Relaxed structures: Ni6AgS8

One point defect at a time was put into Ni6AgS8: S vacancy (next to 1 Ag and 3 Ni); S vacancy (next to 4 Ni); S interstitial. The perfect cell has 30 atoms. Its lattice was held, and the atoms relaxed.

Ni6AgS8 (R-3), relaxed in r2SCAN:
{"group": "R-3", "cell": {"a": 9.052, "c": 10.195}, "sites": [["Ag", "3a", 0, 0, 0], ["Ni", "18f", 0.0204, 0.1922, 0.3824], ["S", "6c", 0, 0, 0.2387], ["S", "18f", 0.0365, 0.4066, 0.251]]}

Ni6AgS8 (R-3), relaxed in PBEsol:
{"group": "R-3", "cell": {"a": 8.849, "c": 10.108}, "sites": [["Ag", "3a", 0, 0, 0], ["Ni", "18f", 0.0234, 0.1961, 0.3819], ["S", "6c", 0, 0, 0.2373], ["S", "18f", 0.0278, 0.4048, 0.2506]]}

A neutral S vacancy (next to 1 Ag and 3 Ni) in Ni6AgS8 (R-3), 30-atom cell, relaxed in r2SCAN:
{"group": "R3", "cell": {"a": 9.052, "c": 20.391}, "sites": [["Ag", "3a", 0, 0, 0.0869], ["Ag", "3a", 0, 0, 0.4975], ["Ni", "9b", 0.0155, 0.1883, 0.8037], ["Ni", "9b", 0.021, 0.1926, 0.3057], ["Ni", "9b", 0.1611, 0.6866, 0.3551], ["Ni", "9b", 0.1634, 0.6889, 0.8576], ["S", "3a", 0, 0, 0.3783], ["S", "3a", 0, 0, 0.6167], ["S", "3a", 0, 0, 0.8757], ["S", "9b", 0.0276, 0.403, 0.3708], ["S", "9b", 0.0369, 0.2898, 0.2021], ["S", "9b", 0.067, 0.6943, 0.4563], ["S", "9b", 0.0709, 0.7026, 0.9574]]}

A neutral S vacancy (next to 1 Ag and 3 Ni) in Ni6AgS8 (R-3), 30-atom cell, relaxed in PBEsol:
{"group": "R3", "cell": {"a": 8.849, "c": 20.217}, "sites": [["Ag", "3a", 0, 0, 0.0841], ["Ag", "3a", 0, 0, 0.4977], ["Ni", "9b", 0.0204, 0.1934, 0.8039], ["Ni", "9b", 0.0226, 0.1967, 0.3066], ["Ni", "9b", 0.1605, 0.6898, 0.355], ["Ni", "9b", 0.1629, 0.6924, 0.8563], ["S", "3a", 0, 0, 0.3793], ["S", "3a", 0, 0, 0.6162], ["S", "3a", 0, 0, 0.8769], ["S", "9b", 0.0137, 0.4012, 0.3718], ["S", "9b", 0.0363, 0.4122, 0.8694], ["S", "9b", 0.0671, 0.7038, 0.4559], ["S", "9b", 0.0694, 0.7079, 0.9568]]}

A neutral S vacancy (next to 4 Ni) in Ni6AgS8 (R-3), 30-atom cell, relaxed in r2SCAN:
29
Lattice="0 -5.2259 -6.7969 4.5258 -2.613 6.7969 -4.5258 -2.613 6.7969" pbc="T T T"
S -0.013 -5.148 -4.434
Ni -0.996 -6.462 -2.999
Ni 1.539 -5.361 -2.883
Ni -0.725 -3.72 -2.878
S 2.357 -5.512 -0.797
S -1.1 -2.84 -0.832
Ni 0.576 -6.789 -0.468
Ni -1.789 -4.951 -0.501
Ni 0.811 -3.901 -0.474
S -0.194 -5.319 0.931
S -1.124 -8.174 2.631
S 2.935 -4.682 2.623
S -2.048 -2.867 2.595
Ag 0.236 -5.096 3.384
S 1.968 -7.594 4.25
S -3.078 -5.777 4.28
S 0.841 -2.329 4.283
S -0.131 -5.251 5.866
Ag -2.186 -2.345 5.935
Ni -1.04 -6.632 7.336
Ni 1.569 -5.393 7.307
Ni -0.788 -3.915 7.46
S 0.957 -7.581 7.641
S -2.64 -5.005 7.723
S 1.299 -3.208 7.654
Ni 0.651 -6.727 9.716
Ni 0.85 -3.938 9.746
Ni -1.698 -5.085 9.81
S 0.019 -5.281 11.29

A neutral S vacancy (next to 4 Ni) in Ni6AgS8 (R-3), 30-atom cell, relaxed in PBEsol:
29
Lattice="0 -5.1087 -6.7389 4.4243 -2.5544 6.7389 -4.4243 -2.5544 6.7389" pbc="T T T"
S -0.001 -5.035 -4.445
Ni -1 -6.304 -2.974
Ni 1.518 -5.259 -2.873
Ni -0.696 -3.621 -2.88
S 2.329 -5.438 -0.804
S -1.054 -2.725 -0.848
Ni 0.519 -6.667 -0.458
Ni -1.762 -4.84 -0.501
Ni 0.83 -3.791 -0.461
S -0.189 -5.182 0.939
S -1.061 -7.924 2.609
S 2.802 -4.575 2.593
S -1.945 -2.85 2.563
Ag 0.173 -5.03 3.359
S 1.869 -7.366 4.211
S -2.947 -5.633 4.248
S 0.8 -2.33 4.25
S -0.123 -5.132 5.803
Ag -2.189 -2.328 5.873
Ni 1.567 -5.287 7.242
Ni -1.057 -6.489 7.263
Ni -0.738 -3.806 7.407
S 0.909 -7.468 7.587
S 1.35 -3.118 7.611
S -2.625 -4.816 7.662
Ni 0.629 -6.594 9.641
Ni -1.668 -4.94 9.737
Ni 0.864 -3.859 9.688
S 0.018 -5.185 11.243

A neutral S interstitial in Ni6AgS8 (R-3), 30-atom cell, relaxed in r2SCAN:
31
Lattice="0 -5.2259 -6.7969 4.5258 -2.613 6.7969 -4.5258 -2.613 6.7969" pbc="T T T"
S -0.009 -5.296 -4.412
Ni -0.723 -3.737 -3.095
Ni -1.031 -6.571 -2.936
Ni 1.554 -5.345 -2.869
S -0.957 -3.036 -1.055
S -1.565 -7.255 -0.854
S 2.535 -5.436 -0.842
Ni 0.575 -6.463 -0.555
Ni -1.686 -5.068 -0.559
Ni 1.006 -3.799 -0.555
Ag -4.084 -7.426 -0.043
S -0.1 -5.01 0.973
S 1.205 -7.829 1.107
S 2.887 -4.633 2.507
S -2.17 -2.845 2.537
S -1.157 -8.046 2.641
Ag -0.374 -5.239 3.446
S 1.959 -7.561 4.192
S -3.038 -5.75 4.151
S 0.933 -2.283 4.268
S -0.004 -5.091 5.894
S 2.619 -3.562 6.79
Ni 1.788 -5.513 7.184
Ni -1.034 -6.47 7.301
Ni -0.773 -3.626 7.402
S 0.906 -7.52 7.606
S -2.603 -4.857 7.617
Ni 0.554 -6.732 9.665
Ni -1.752 -5.048 9.678
Ni 0.798 -3.86 9.737
S -0.11 -5.248 11.14

A neutral S interstitial in Ni6AgS8 (R-3), 30-atom cell, relaxed in PBEsol:
31
Lattice="0 -5.1087 -6.7389 4.4243 -2.5544 6.7389 -4.4243 -2.5544 6.7389" pbc="T T T"
S -0.021 -5.223 -4.396
Ni -0.716 -3.65 -3.105
Ni -1.053 -6.46 -2.91
Ni 1.518 -5.262 -2.838
S -0.929 -2.914 -1.077
S -1.579 -7.111 -0.836
S 2.515 -5.336 -0.834
Ni 0.535 -6.295 -0.534
Ni -1.677 -4.934 -0.544
Ni 1.009 -3.678 -0.54
Ag -4.015 -7.27 -0.039
S -0.107 -4.842 0.996
S 1.238 -7.565 1.146
S 2.748 -4.548 2.464
S -2.061 -2.841 2.49
S -1.1 -7.8 2.643
Ag -0.26 -5.289 3.412
S -2.934 -5.615 4.108
S 1.857 -7.357 4.159
S 0.891 -2.296 4.268
S -0.005 -4.943 5.816
S 2.599 -3.453 6.674
Ni 1.724 -5.37 7.123
Ni -1.026 -6.302 7.234
Ni -0.719 -3.488 7.356
S 0.869 -7.4 7.529
S -2.569 -4.689 7.57
Ni 0.54 -6.608 9.57
Ni -1.74 -4.924 9.616
Ni 0.815 -3.806 9.639
S -0.109 -5.156 11.061
